Relaxed structures: Ag13In3

A uniaxial stress strained Ag13In3 along [100]. Positive strain is tensile. The atoms and the rest of the lattice relaxed, so that the only stress is the imposed one.

Ag13In3 (Amm2), relaxed in PBEsol (our DFT code):
{"group": "Amm2", "cell": {"a": 8.327, "b": 8.166, "c": 8.239}, "sites": [["Ag", "2a", 0, 0, 0.001], ["Ag", "2a", 0, 0, 0.4937], ["Ag", "2b", 0.5, 0, 0.998], ["Ag", "4c", 0.2478, 0, 0.2413], ["Ag", "4d", 0, 0.2456, 0.2462], ["Ag", "4e", 0.5, 0.2468, 0.7408], ["Ag", "8f", 0.2477, 0.2486, 0.4963], ["In", "2b", 0.5, 0, 0.4781], ["In", "4c", 0.2432, 0, 0.7529]]}

Ag13In3 (Amm2), relaxed in BEEF-vdW (VASP):
{"group": "Amm2", "cell": {"a": 8.545, "b": 8.521, "c": 8.572}, "sites": [["Ag", "2a", 0, 0, 0.0018], ["Ag", "2a", 0, 0, 0.4926], ["Ag", "2b", 0.5, 0, 0.9984], ["Ag", "4c", 0.2473, 0, 0.2413], ["Ag", "4d", 0, 0.2457, 0.2459], ["Ag", "4e", 0.5, 0.2488, 0.7416], ["Ag", "8f", 0.2474, 0.2497, 0.496], ["In", "2b", 0.5, 0, 0.4798], ["In", "4c", 0.2441, 0, 0.752]]}

Ag13In3 (Amm2), relaxed in HSE06 (our DFT code):
{"group": "Amm2", "cell": {"a": 8.472, "b": 8.347, "c": 8.376}, "sites": [["Ag", "2a", 0, 0, 0.0007], ["Ag", "2a", 0, 0, 0.4937], ["Ag", "2b", 0.5, 0, 0.9976], ["Ag", "4c", 0.2474, 0, 0.2416], ["Ag", "4d", 0, 0.2464, 0.2458], ["Ag", "4e", 0.5, 0.2474, 0.7418], ["Ag", "8f", 0.248, 0.2489, 0.496], ["In", "2b", 0.5, 0, 0.4792], ["In", "4c", 0.244, 0, 0.7523]]}

Ag13In3 (Amm2), -1% uniaxial strain along [100], relaxed in r2SCAN (our DFT code):
{"group": "Amm2", "cell": {"a": 8.319, "b": 8.32, "c": 8.372}, "sites": [["Ag", "2a", 0, 0, 0.0014], ["Ag", "2a", 0, 0, 0.4929], ["Ag", "2b", 0.5, 0, 0.998], ["Ag", "4c", 0.2473, 0, 0.2414], ["Ag", "4d", 0, 0.2457, 0.2458], ["Ag", "4e", 0.5, 0.2488, 0.7418], ["Ag", "8f", 0.2477, 0.2495, 0.496], ["In", "2b", 0.5, 0, 0.4799], ["In", "4c", 0.2439, 0, 0.752]]}

Ag13In3 (Amm2), -1% uniaxial strain along [100], relaxed in PBEsol (our DFT code):
{"group": "Amm2", "cell": {"a": 8.247, "b": 8.204, "c": 8.269}, "sites": [["Ag", "2a", 0, 0, 0.0012], ["Ag", "2a", 0, 0, 0.4934], ["Ag", "2b", 0.5, 0, 0.998], ["Ag", "4c", 0.2477, 0, 0.2414], ["Ag", "4d", 0, 0.2457, 0.2461], ["Ag", "4e", 0.5, 0.2474, 0.7411], ["Ag", "8f", 0.2478, 0.249, 0.4962], ["In", "2b", 0.5, 0, 0.4785], ["In", "4c", 0.2434, 0, 0.7526]]}

Ag13In3 (Amm2), -1% uniaxial strain along [100], relaxed in BEEF-vdW (VASP):
{"group": "Amm2", "cell": {"a": 8.459, "b": 8.555, "c": 8.619}, "sites": [["Ag", "2a", 0, 0, 0.0019], ["Ag", "2a", 0, 0, 0.4924], ["Ag", "2b", 0.5, 0, 0.9983], ["Ag", "4c", 0.2474, 0, 0.2413], ["Ag", "4d", 0, 0.2455, 0.2459], ["Ag", "4e", 0.5, 0.2492, 0.7417], ["Ag", "8f", 0.2475, 0.2499, 0.4959], ["In", "2b", 0.5, 0, 0.4802], ["In", "4c", 0.2441, 0, 0.7519]]}

Ag13In3 (Amm2), -1% uniaxial strain along [100], relaxed in HSE06 (our DFT code):
{"group": "Amm2", "cell": {"a": 8.386, "b": 8.379, "c": 8.42}, "sites": [["Ag", "2a", 0, 0, 0.0009], ["Ag", "2a", 0, 0, 0.4936], ["Ag", "2b", 0.5, 0, 0.9975], ["Ag", "4c", 0.2474, 0, 0.2416], ["Ag", "4d", 0, 0.2464, 0.2457], ["Ag", "4e", 0.5, 0.2481, 0.742], ["Ag", "8f", 0.248, 0.2492, 0.4959], ["In", "2b", 0.5, 0, 0.4795], ["In", "4c", 0.2442, 0, 0.7522]]}

Ag13In3 (Amm2), +1% uniaxial strain along [100], relaxed in r2SCAN (our DFT code):
{"group": "Amm2", "cell": {"a": 8.487, "b": 8.26, "c": 8.288}, "sites": [["Ag", "2a", 0, 0, 0.0011], ["Ag", "2a", 0, 0, 0.4933], ["Ag", "2b", 0.5, 0, 0.9982], ["Ag", "4c", 0.2473, 0, 0.2413], ["Ag", "4d", 0, 0.2458, 0.2461], ["Ag", "4e", 0.5, 0.2475, 0.7413], ["Ag", "8f", 0.2475, 0.2489, 0.4961], ["In", "2b", 0.5, 0, 0.479], ["In", "4c", 0.2436, 0, 0.7524]]}

Ag13In3 (Amm2), +1% uniaxial strain along [100], relaxed in PBEsol (our DFT code):
{"group": "Amm2", "cell": {"a": 8.414, "b": 8.137, "c": 8.201}, "sites": [["Ag", "2a", 0, 0, 0.0009], ["Ag", "2a", 0, 0, 0.4938], ["Ag", "2b", 0.5, 0, 0.9983], ["Ag", "4c", 0.2477, 0, 0.2411], ["Ag", "4d", 0, 0.2456, 0.2464], ["Ag", "4e", 0.5, 0.2461, 0.7404], ["Ag", "8f", 0.2476, 0.2482, 0.4964], ["In", "2b", 0.5, 0, 0.4773], ["In", "4c", 0.2429, 0, 0.7533]]}

Ag13In3 (Amm2), +1% uniaxial strain along [100], relaxed in BEEF-vdW (VASP):
{"group": "Amm2", "cell": {"a": 8.63, "b": 8.5, "c": 8.517}, "sites": [["Ag", "2a", 0, 0, 0.0017], ["Ag", "2a", 0, 0, 0.4927], ["Ag", "2b", 0.5, 0, 0.9984], ["Ag", "4c", 0.2473, 0, 0.2413], ["Ag", "4d", 0, 0.2457, 0.2461], ["Ag", "4e", 0.5, 0.2479, 0.7414], ["Ag", "8f", 0.2473, 0.2493, 0.4961], ["In", "2b", 0.5, 0, 0.4792], ["In", "4c", 0.2438, 0, 0.7522]]}

Ag13In3 (Amm2), +1% uniaxial strain along [100], relaxed in HSE06 (our DFT code):
{"group": "Amm2", "cell": {"a": 8.556, "b": 8.329, "c": 8.322}, "sites": [["Ag", "2a", 0, 0, 0.0008], ["Ag", "2a", 0, 0, 0.4937], ["Ag", "2b", 0.5, 0, 0.998], ["Ag", "4c", 0.2474, 0, 0.2414], ["Ag", "4d", 0, 0.2464, 0.246], ["Ag", "4e", 0.5, 0.2466, 0.7415], ["Ag", "8f", 0.2479, 0.2486, 0.4961], ["In", "2b", 0.5, 0, 0.4785], ["In", "4c", 0.2436, 0, 0.7526]]}

Ag13In3 (Amm2), +2% uniaxial strain along [100], relaxed in r2SCAN (our DFT code):
{"group": "Amm2", "cell": {"a": 8.571, "b": 8.241, "c": 8.237}, "sites": [["Ag", "2a", 0, 0, 0.0012], ["Ag", "2a", 0, 0, 0.4932], ["Ag", "2b", 0.5, 0, 0.9988], ["Ag", "4c", 0.2471, 0, 0.2411], ["Ag", "4d", 0, 0.2458, 0.2462], ["Ag", "4e", 0.5, 0.2464, 0.741], ["Ag", "8f", 0.2474, 0.2484, 0.4962], ["In", "2b", 0.5, 0, 0.4779], ["In", "4c", 0.243, 0, 0.7528]]}

Ag13In3 (Amm2), +2% uniaxial strain along [100], relaxed in PBEsol (our DFT code):
{"group": "Amm2", "cell": {"a": 8.497, "b": 8.111, "c": 8.159}, "sites": [["Ag", "2a", 0, 0, 0.0009], ["Ag", "2a", 0, 0, 0.4939], ["Ag", "2b", 0.5, 0, 0.9989], ["Ag", "4c", 0.2475, 0, 0.241], ["Ag", "4d", 0, 0.2455, 0.2465], ["Ag", "4e", 0.5, 0.2449, 0.7401], ["Ag", "8f", 0.2475, 0.2479, 0.4965], ["In", "2b", 0.5, 0, 0.4761], ["In", "4c", 0.2425, 0, 0.7536]]}

Ag13In3 (Amm2), +2% uniaxial strain along [100], relaxed in BEEF-vdW (VASP):
{"group": "Amm2", "cell": {"a": 8.715, "b": 8.475, "c": 8.469}, "sites": [["Ag", "2a", 0, 0, 0.0017], ["Ag", "2a", 0, 0, 0.4927], ["Ag", "2b", 0.5, 0, 0.9988], ["Ag", "4c", 0.2473, 0, 0.2411], ["Ag", "4d", 0, 0.2457, 0.2462], ["Ag", "4e", 0.5, 0.247, 0.741], ["Ag", "8f", 0.2471, 0.2489, 0.4962], ["In", "2b", 0.5, 0, 0.4782], ["In", "4c", 0.2433, 0, 0.7526]]}

Ag13In3 (Amm2), +2% uniaxial strain along [100], relaxed in HSE06 (our DFT code):
{"group": "Amm2", "cell": {"a": 8.641, "b": 8.295, "c": 8.282}, "sites": [["Ag", "2a", 0, 0, 0.0009], ["Ag", "2a", 0, 0, 0.4937], ["Ag", "2b", 0.5, 0, 0.9987], ["Ag", "4c", 0.2472, 0, 0.2411], ["Ag", "4d", 0, 0.2462, 0.2461], ["Ag", "4e", 0.5, 0.2455, 0.7411], ["Ag", "8f", 0.2478, 0.2481, 0.4962], ["In", "2b", 0.5, 0, 0.4773], ["In", "4c", 0.2428, 0, 0.753]]}

Ag13In3 (Amm2), +2% uniaxial strain along [100], other dimensions held, relaxed in r2SCAN (our DFT code):
{"group": "Amm2", "cell": {"a": 8.571, "b": 8.287, "c": 8.333}, "sites": [["Ag", "2a", 0, 0, 0.0015], ["Ag", "2a", 0, 0, 0.4932], ["Ag", "2b", 0.5, 0, 0.9982], ["Ag", "4c", 0.2472, 0, 0.2411], ["Ag", "4d", 0, 0.2455, 0.2462], ["Ag", "4e", 0.5, 0.2474, 0.7409], ["Ag", "8f", 0.2472, 0.2488, 0.4963], ["In", "2b", 0.5, 0, 0.4784], ["In", "4c", 0.2432, 0, 0.7527]]}

Ag13In3 (Amm2), +2% uniaxial strain along [100], other dimensions held, relaxed in PBEsol (our DFT code):
{"group": "Amm2", "cell": {"a": 8.497, "b": 8.17, "c": 8.234}, "sites": [["Ag", "2a", 0, 0, 0.0013], ["Ag", "2a", 0, 0, 0.4938], ["Ag", "2b", 0.5, 0, 0.9985], ["Ag", "4c", 0.2475, 0, 0.2408], ["Ag", "4d", 0, 0.2453, 0.2465], ["Ag", "4e", 0.5, 0.2456, 0.74], ["Ag", "8f", 0.2474, 0.248, 0.4965], ["In", "2b", 0.5, 0, 0.4763], ["In", "4c", 0.2425, 0, 0.7537]]}

Ag13In3 (Amm2), +2% uniaxial strain along [100], other dimensions held, relaxed in BEEF-vdW (VASP):
{"group": "Amm2", "cell": {"a": 8.715, "b": 8.525, "c": 8.57}, "sites": [["Ag", "2a", 0, 0, 0.0021], ["Ag", "2a", 0, 0, 0.4926], ["Ag", "2b", 0.5, 0, 0.9985], ["Ag", "4c", 0.2473, 0, 0.2411], ["Ag", "4d", 0, 0.2454, 0.2462], ["Ag", "4e", 0.5, 0.2478, 0.741], ["Ag", "8f", 0.247, 0.2493, 0.4962], ["In", "2b", 0.5, 0, 0.4785], ["In", "4c", 0.2433, 0, 0.7525]]}

Ag13In3 (Amm2), +2% uniaxial strain along [100], other dimensions held, relaxed in HSE06 (our DFT code):
{"group": "Amm2", "cell": {"a": 8.641, "b": 8.353, "c": 8.371}, "sites": [["Ag", "2a", 0, 0, 0.0011], ["Ag", "2a", 0, 0, 0.4936], ["Ag", "2b", 0.5, 0, 0.9981], ["Ag", "4c", 0.2473, 0, 0.2412], ["Ag", "4d", 0, 0.2461, 0.2461], ["Ag", "4e", 0.5, 0.2463, 0.7412], ["Ag", "8f", 0.2477, 0.2484, 0.4962], ["In", "2b", 0.5, 0, 0.4778], ["In", "4c", 0.243, 0, 0.7529]]}
